Relaxed structures: MgHfNbC

In MgHfNbC, every Mg atom was replaced by Zn, Ag or Cd. Each began in the structure of MgHfNbC, and the atoms and the lattice relaxed within its symmetry.

MgHfNbC (P2/m), relaxed in r2SCAN (our DFT code):
{"group": "P2/m", "cell": {"a": 5.474, "b": 3.23, "c": 7.987, "beta": 106.05}, "sites": [["C", "1f", 0, 0.5, 0.5], ["C", "1g", 0.5, 0, 0.5], ["Hf", "2n", 0.2659, 0.5, 0.3336], ["Mg", "1a", 0, 0, 0], ["Mg", "1e", 0.5, 0.5, 0], ["Nb", "2m", 0.2295, 0, 0.6548]]}

MgHfNbC (P2/m), relaxed in PBEsol (our DFT code):
{"group": "P2/m", "cell": {"a": 5.437, "b": 3.2, "c": 7.934, "beta": 105.72}, "sites": [["C", "1f", 0, 0.5, 0.5], ["C", "1g", 0.5, 0, 0.5], ["Hf", "2n", 0.2678, 0.5, 0.3331], ["Mg", "1a", 0, 0, 0], ["Mg", "1e", 0.5, 0.5, 0], ["Nb", "2m", 0.2281, 0, 0.6547]]}

MgHfNbC (P2/m), relaxed in OFR2 (VASP):
{"group": "P2/m", "cell": {"a": 5.444, "b": 3.207, "c": 7.931, "beta": 105.8}, "sites": [["C", "1f", 0, 0.5, 0.5], ["C", "1g", 0.5, 0, 0.5], ["Hf", "2n", 0.2668, 0.5, 0.3325], ["Mg", "1a", 0, 0, 0], ["Mg", "1e", 0.5, 0.5, 0], ["Nb", "2m", 0.2292, 0, 0.6565]]}

MgHfNbC (P2/m), relaxed in r2SCAN+SOC (our DFT code):
{"group": "P2/m", "cell": {"a": 5.471, "b": 3.229, "c": 7.985, "beta": 106.1}, "sites": [["C", "1f", 0, 0.5, 0.5], ["C", "1g", 0.5, 0, 0.5], ["Hf", "2n", 0.2657, 0.5, 0.3337], ["Mg", "1a", 0, 0, 0], ["Mg", "1e", 0.5, 0.5, 0], ["Nb", "2m", 0.2297, 0, 0.6549]]}

MgHfNbC (P2/m), relaxed in HSE06 (our DFT code):
{"group": "P2/m", "cell": {"a": 5.453, "b": 3.236, "c": 7.991, "beta": 106.42}, "sites": [["C", "1f", 0, 0.5, 0.5], ["C", "1g", 0.5, 0, 0.5], ["Hf", "2n", 0.2651, 0.5, 0.3336], ["Mg", "1a", 0, 0, 0], ["Mg", "1e", 0.5, 0.5, 0], ["Nb", "2m", 0.2285, 0, 0.6516]]}

ZnHfNbC (P2/m), relaxed in PBEsol (our DFT code):
{"group": "P2/m", "cell": {"a": 5.474, "b": 3.173, "c": 7.099, "beta": 105.12}, "sites": [["C", "1f", 0, 0.5, 0.5], ["C", "1g", 0.5, 0, 0.5], ["Hf", "2n", 0.2691, 0.5, 0.3133], ["Nb", "2m", 0.2247, 0, 0.6738], ["Zn", "1a", 0, 0, 0], ["Zn", "1e", 0.5, 0.5, 0]]}

ZnHfNbC (P2/m), relaxed in r2SCAN+SOC (our DFT code):
{"group": "P2/m", "cell": {"a": 5.526, "b": 3.194, "c": 7.121, "beta": 104.94}, "sites": [["C", "1f", 0, 0.5, 0.5], ["C", "1g", 0.5, 0, 0.5], ["Hf", "2n", 0.2701, 0.5, 0.3136], ["Nb", "2m", 0.2231, 0, 0.6739], ["Zn", "1a", 0, 0, 0], ["Zn", "1e", 0.5, 0.5, 0]]}

AgHfNbC (P2/m), relaxed in PBEsol (our DFT code):
{"group": "P2/m", "cell": {"a": 5.478, "b": 3.187, "c": 7.332, "beta": 104.45}, "sites": [["Ag", "1a", 0, 0, 0], ["Ag", "1e", 0.5, 0.5, 0], ["C", "1f", 0, 0.5, 0.5], ["C", "1g", 0.5, 0, 0.5], ["Hf", "2n", 0.2732, 0.5, 0.3185], ["Nb", "2m", 0.2209, 0, 0.6623]]}

AgHfNbC (P2/m), relaxed in r2SCAN+SOC (our DFT code):
{"group": "P2/m", "cell": {"a": 5.519, "b": 3.213, "c": 7.403, "beta": 104.45}, "sites": [["Ag", "1a", 0, 0, 0], ["Ag", "1e", 0.5, 0.5, 0], ["C", "1f", 0, 0.5, 0.5], ["C", "1g", 0.5, 0, 0.5], ["Hf", "2n", 0.2735, 0.5, 0.3199], ["Nb", "2m", 0.2202, 0, 0.661]]}

CdHfNbC (P2/m), relaxed in PBEsol (our DFT code):
{"group": "P2/m", "cell": {"a": 5.509, "b": 3.192, "c": 7.572, "beta": 104.24}, "sites": [["C", "1f", 0, 0.5, 0.5], ["C", "1g", 0.5, 0, 0.5], ["Cd", "1a", 0, 0, 0], ["Cd", "1e", 0.5, 0.5, 0], ["Hf", "2n", 0.2737, 0.5, 0.328], ["Nb", "2m", 0.2199, 0, 0.6591]]}

CdHfNbC (P2/m), relaxed in OFR2 (VASP):
{"group": "P2/m", "cell": {"a": 5.529, "b": 3.206, "c": 7.577, "beta": 104.32}, "sites": [["C", "1f", 0, 0.5, 0.5], ["C", "1g", 0.5, 0, 0.5], ["Cd", "1a", 0, 0, 0], ["Cd", "1e", 0.5, 0.5, 0], ["Hf", "2n", 0.2734, 0.5, 0.328], ["Nb", "2m", 0.2199, 0, 0.6597]]}

CdHfNbC (P2/m), relaxed in r2SCAN+SOC (our DFT code):
{"group": "P2/m", "cell": {"a": 5.558, "b": 3.224, "c": 7.616, "beta": 104.32}, "sites": [["C", "1f", 0, 0.5, 0.5], ["C", "1g", 0.5, 0, 0.5], ["Cd", "1a", 0, 0, 0], ["Cd", "1e", 0.5, 0.5, 0], ["Hf", "2n", 0.2739, 0.5, 0.3293], ["Nb", "2m", 0.2188, 0, 0.6581]]}

CdHfNbC (P2/m), relaxed in HSE06 (our DFT code):
{"group": "P2/m", "cell": {"a": 5.569, "b": 3.235, "c": 7.61, "beta": 104.28}, "sites": [["C", "1f", 0, 0.5, 0.5], ["C", "1g", 0.5, 0, 0.5], ["Cd", "1a", 0, 0, 0], ["Cd", "1e", 0.5, 0.5, 0], ["Hf", "2n", 0.2753, 0.5, 0.3305], ["Nb", "2m", 0.2155, 0, 0.6535]]}

CdHfNbC (P2/m), relaxed in optB88-vdW (CP2K):
{"group": "P2/m", "cell": {"a": 5.581, "b": 3.24, "c": 7.671, "beta": 104.35}, "sites": [["C", "1f", 0, 0.5, 0.5], ["C", "1g", 0.5, 0, 0.5], ["Cd", "1a", 0, 0, 0], ["Cd", "1e", 0.5, 0.5, 0], ["Hf", "2n", 0.2737, 0.5, 0.3304], ["Nb", "2m", 0.2199, 0, 0.6594]]}

ZnHfNbC (P2/m), held on the lattice of MgHfNbC, relaxed in r2SCAN (our DFT code):
{"group": "P2/m", "cell": {"a": 5.474, "b": 3.23, "c": 7.988, "beta": 106.06}, "sites": [["C", "1f", 0, 0.5, 0.5], ["C", "1g", 0.5, 0, 0.5], ["Hf", "2n", 0.2628, 0.5, 0.3264], ["Nb", "2m", 0.2322, 0, 0.6586], ["Zn", "1a", 0, 0, 0], ["Zn", "1e", 0.5, 0.5, 0]]}

ZnHfNbC (P2/m), held on the lattice of MgHfNbC, relaxed in PBEsol (our DFT code):
{"group": "P2/m", "cell": {"a": 5.437, "b": 3.2, "c": 7.934, "beta": 105.72}, "sites": [["C", "1f", 0, 0.5, 0.5], ["C", "1g", 0.5, 0, 0.5], ["Hf", "2n", 0.2649, 0.5, 0.3261], ["Nb", "2m", 0.2304, 0, 0.6584], ["Zn", "1a", 0, 0, 0], ["Zn", "1e", 0.5, 0.5, 0]]}

ZnHfNbC (P2/m), held on the lattice of MgHfNbC, relaxed in r2SCAN+SOC (our DFT code):
{"group": "P2/m", "cell": {"a": 5.471, "b": 3.229, "c": 7.985, "beta": 106.1}, "sites": [["C", "1f", 0, 0.5, 0.5], ["C", "1g", 0.5, 0, 0.5], ["Hf", "2n", 0.2626, 0.5, 0.3265], ["Nb", "2m", 0.2324, 0, 0.6588], ["Zn", "1a", 0, 0, 0], ["Zn", "1e", 0.5, 0.5, 0]]}
